Relaxed structures: Al2BAs3

Biaxial strain was applied to Al2BAs3 in the (001) plane. Positive strain is tensile. The atoms and the rest of the lattice relaxed, so that the only stress is the imposed one.

Al2BAs3 (I-4m2), relaxed in r2SCAN (VASP):
{"group": "I-4m2", "cell": {"a": 3.776, "c": 16.587}, "sites": [["Al", "4e", 0, 0, 0.1601], ["As", "2c", 0, 0.5, 0.25], ["As", "4f", 0, 0.5, 0.5688], ["B", "2b", 0, 0, 0.5]]}

Al2BAs3 (I-4m2), relaxed in SCAN+rVV10 (VASP):
{"group": "I-4m2", "cell": {"a": 3.762, "c": 16.552}, "sites": [["Al", "4e", 0, 0, 0.1599], ["As", "2c", 0, 0.5, 0.25], ["As", "4f", 0, 0.5, 0.5684], ["B", "2b", 0, 0, 0.5]]}

Al2BAs3 (I-4m2), -1.5% biaxial strain in the (001) plane, relaxed in r2SCAN (VASP):
{"group": "I-4m2", "cell": {"a": 3.719, "c": 16.764}, "sites": [["Al", "4e", 0, 0, 0.16], ["As", "2c", 0, 0.5, 0.25], ["As", "4f", 0, 0.5, 0.5684], ["B", "2b", 0, 0, 0.5]]}

Al2BAs3 (I-4m2), -1.5% biaxial strain in the (001) plane, relaxed in PBEsol (VASP):
{"group": "I-4m2", "cell": {"a": 3.71, "c": 16.807}, "sites": [["Al", "4e", 0, 0, 0.1596], ["As", "2c", 0, 0.5, 0.25], ["As", "4f", 0, 0.5, 0.5675], ["B", "2b", 0, 0, 0.5]]}

Al2BAs3 (I-4m2), -1.5% biaxial strain in the (001) plane, relaxed in SCAN+rVV10 (VASP):
{"group": "I-4m2", "cell": {"a": 3.706, "c": 16.732}, "sites": [["Al", "4e", 0, 0, 0.1598], ["As", "2c", 0, 0.5, 0.25], ["As", "4f", 0, 0.5, 0.5681], ["B", "2b", 0, 0, 0.5]]}

Al2BAs3 (I-4m2), -0.75% biaxial strain in the (001) plane, relaxed in r2SCAN (VASP):
{"group": "I-4m2", "cell": {"a": 3.748, "c": 16.676}, "sites": [["Al", "4e", 0, 0, 0.16], ["As", "2c", 0, 0.5, 0.25], ["As", "4f", 0, 0.5, 0.5686], ["B", "2b", 0, 0, 0.5]]}

Al2BAs3 (I-4m2), -0.75% biaxial strain in the (001) plane, relaxed in PBEsol (VASP):
{"group": "I-4m2", "cell": {"a": 3.738, "c": 16.713}, "sites": [["Al", "4e", 0, 0, 0.1596], ["As", "2c", 0, 0.5, 0.25], ["As", "4f", 0, 0.5, 0.5677], ["B", "2b", 0, 0, 0.5]]}

Al2BAs3 (I-4m2), -0.75% biaxial strain in the (001) plane, relaxed in SCAN+rVV10 (VASP):
{"group": "I-4m2", "cell": {"a": 3.734, "c": 16.643}, "sites": [["Al", "4e", 0, 0, 0.1599], ["As", "2c", 0, 0.5, 0.25], ["As", "4f", 0, 0.5, 0.5683], ["B", "2b", 0, 0, 0.5]]}

Al2BAs3 (I-4m2), +0.75% biaxial strain in the (001) plane, relaxed in r2SCAN (VASP):
{"group": "I-4m2", "cell": {"a": 3.804, "c": 16.497}, "sites": [["Al", "4e", 0, 0, 0.1601], ["As", "2c", 0, 0.5, 0.25], ["As", "4f", 0, 0.5, 0.5689], ["B", "2b", 0, 0, 0.5]]}

Al2BAs3 (I-4m2), +0.75% biaxial strain in the (001) plane, relaxed in PBEsol (VASP):
{"group": "I-4m2", "cell": {"a": 3.795, "c": 16.52}, "sites": [["Al", "4e", 0, 0, 0.1597], ["As", "2c", 0, 0.5, 0.25], ["As", "4f", 0, 0.5, 0.5679], ["B", "2b", 0, 0, 0.5]]}

Al2BAs3 (I-4m2), +0.75% biaxial strain in the (001) plane, relaxed in SCAN+rVV10 (VASP):
{"group": "I-4m2", "cell": {"a": 3.791, "c": 16.46}, "sites": [["Al", "4e", 0, 0, 0.16], ["As", "2c", 0, 0.5, 0.25], ["As", "4f", 0, 0.5, 0.5686], ["B", "2b", 0, 0, 0.5]]}

Al2BAs3 (I-4m2), +1.5% biaxial strain in the (001) plane, relaxed in r2SCAN (VASP):
{"group": "I-4m2", "cell": {"a": 3.833, "c": 16.405}, "sites": [["Al", "4e", 0, 0, 0.1602], ["As", "2c", 0, 0.5, 0.25], ["As", "4f", 0, 0.5, 0.5691], ["B", "2b", 0, 0, 0.5]]}

Al2BAs3 (I-4m2), +1.5% biaxial strain in the (001) plane, relaxed in PBEsol (VASP):
{"group": "I-4m2", "cell": {"a": 3.823, "c": 16.422}, "sites": [["Al", "4e", 0, 0, 0.1597], ["As", "2c", 0, 0.5, 0.25], ["As", "4f", 0, 0.5, 0.568], ["B", "2b", 0, 0, 0.5]]}

Al2BAs3 (I-4m2), +1.5% biaxial strain in the (001) plane, relaxed in SCAN+rVV10 (VASP):
{"group": "I-4m2", "cell": {"a": 3.819, "c": 16.367}, "sites": [["Al", "4e", 0, 0, 0.1601], ["As", "2c", 0, 0.5, 0.25], ["As", "4f", 0, 0.5, 0.5688], ["B", "2b", 0, 0, 0.5]]}

Al2BAs3 (I-4m2), +1.5% biaxial strain in the (001) plane, other dimensions held, relaxed in r2SCAN (VASP):
{"group": "I-4m2", "cell": {"a": 3.833, "c": 16.587}, "sites": [["Al", "4e", 0, 0, 0.1602], ["As", "2c", 0, 0.5, 0.25], ["As", "4f", 0, 0.5, 0.5691], ["B", "2b", 0, 0, 0.5]]}

Al2BAs3 (I-4m2), +1.5% biaxial strain in the (001) plane, other dimensions held, relaxed in PBEsol (VASP):
{"group": "I-4m2", "cell": {"a": 3.823, "c": 16.617}, "sites": [["Al", "4e", 0, 0, 0.1598], ["As", "2c", 0, 0.5, 0.25], ["As", "4f", 0, 0.5, 0.568], ["B", "2b", 0, 0, 0.5]]}

Al2BAs3 (I-4m2), +1.5% biaxial strain in the (001) plane, other dimensions held, relaxed in SCAN+rVV10 (VASP):
{"group": "I-4m2", "cell": {"a": 3.819, "c": 16.552}, "sites": [["Al", "4e", 0, 0, 0.16], ["As", "2c", 0, 0.5, 0.25], ["As", "4f", 0, 0.5, 0.5688], ["B", "2b", 0, 0, 0.5]]}
